Relaxed structures: Zr2CSn

In Zr2CSn, one C atom in 8 was replaced by B or Si. All runs used one cell of 32 atoms, in which the atoms and the lattice relaxed.

Zr2CSn (P63/mmc), relaxed in PBE (Quantum ESPRESSO):
{"group": "P6_3/mmc", "cell": {"a": 3.377, "c": 14.701}, "sites": [["C", "2a", 0, 0, 0], ["Sn", "2d", "1/3", "2/3", 0.75], ["Zr", "4f", "1/3", "2/3", 0.0847]]}

B substituting for C in Zr2CSn (P63/mmc), 1 in 8, relaxed in PBE (Quantum ESPRESSO):
{"group": "P-3m1", "cell": {"a": 6.779, "c": 14.713}, "sites": [["B", "1a", 0, 0, 0], ["C", "1b", 0, 0, 0.5], ["C", "3e", 0, 0.5, 0], ["C", "3f", 0, 0.5, 0.5], ["Sn", "2d", "1/3", "2/3", 0.2517], ["Sn", "6i", 0.167, 0.334, 0.7497], ["Zr", "2d", "1/3", "2/3", 0.5839], ["Zr", "2d", "1/3", "2/3", 0.9157], ["Zr", "6i", 0.1664, 0.3329, 0.4157], ["Zr", "6i", 0.1692, 0.3385, 0.0859]]}

Si substituting for C in Zr2CSn (P63/mmc), 1 in 8, relaxed in PBE (Quantum ESPRESSO):
{"group": "P-3m1", "cell": {"a": 6.83, "c": 14.771}, "sites": [["C", "1b", 0, 0, 0.5], ["C", "3e", 0, 0.5, 0], ["C", "3f", 0, 0.5, 0.5], ["Si", "1a", 0, 0, 0], ["Sn", "2d", "1/3", "2/3", 0.2567], ["Sn", "6i", 0.1679, 0.3358, 0.7488], ["Zr", "2d", "1/3", "2/3", 0.5831], ["Zr", "2d", "1/3", "2/3", 0.9151], ["Zr", "6i", 0.1659, 0.3318, 0.4162], ["Zr", "6i", 0.1783, 0.3566, 0.0909]]}
